Crystal record: Eu2YAl6Ge6 (P-31m)

This crystal was built from EuAl2Ge2 (P-3m1) by replacing 33.3% of the Eu by La in an ordered pattern, then replacing La by Y.

How was it computed?
PBEsol: plane-wave DFT (VASP), gave the structure
PET-OMat-S: machine-learned potential, relaxed for itself
r2SCAN: meta-GGA DFT (VASP), at the PBEsol geometry

Computing times, on virtual CPUs of a shared Intel Xeon server
Method | k-points | One run
PBEsol (VASP) | 5×5×5 | 7.4 min on 16 CPUs
r2SCAN (VASP) | 5×5×5 | 18 min on 8 CPUs
PET-OMat-S | n/a | under 1 s on 1 CPU
One run is the wall time to compute the 15-atom cell from scratch, at fixed geometry with those k-points, plus any analysis of its bands, orbitals and charges, which differs between methods.

PBEsol: Without U the 4f levels lie too near the Fermi level. r2SCAN: Without U the 4f levels lie too near the Fermi level. The spins were started parallel, and another order may lie lower.

Where are the atoms?
data_Eu2YAl6Ge6
_symmetry_space_group_name_H-M 'P-31m'
_symmetry_Int_Tables_number 162
_cell_length_a 7.299
_cell_length_b 7.299
_cell_length_c 6.805
_cell_angle_alpha 90
_cell_angle_beta 90
_cell_angle_gamma 120
loop_
_atom_site_label
_atom_site_fract_x
_atom_site_fract_y
_atom_site_fract_z
Al1 0 0.3331 0.638
Ge1 0 0.3313 0.2573
Y1 0 0 0
Eu1 0.3333 0.6667 0

What does the calculation predict?
Property | Method and value
Formation energy (eV/atom) | PBEsol gives −0.473, PET-OMat-S gives −0.437
Spin moment per atom (μB) | PBEsol gives 0.92, r2SCAN gives 0.93
Volume per atom (Å³) | PBEsol gives 20.93, PET-OMat-S gives 21.91
Bulk modulus (GPa) | PET-OMat-S gives 64

It has no band gap in PBEsol, and the states at the Fermi level are mainly Eu f. MS-PBEl in the program VASP has no result, as it failed a test of convergence. OFR2 in the program VASP has no result, as it failed a test of convergence.

What is known of its stability?
At 0 K, PET-OMat-S finds no imaginary vibration in a supercell of 30 atoms.